Relaxed structures: HfO2

In HfO2, every Hf atom was replaced by Ti, Zr or Sn. Each began in the structure of HfO2, and the atoms and the lattice relaxed within its symmetry.

TiO2 (Pca21), held on the lattice of HfO2, relaxed in PBE (VASP):
{"group": "Pca2_1", "cell": {"a": 5.268, "b": 5.048, "c": 5.079}, "sites": [["O", "4a", 0.1214, 0.4551, 0.5261], ["O", "4a", 0.1274, 0.0363, 0.8611], ["Ti", "4a", 0.1012, 0.2455, 0.2258]]}
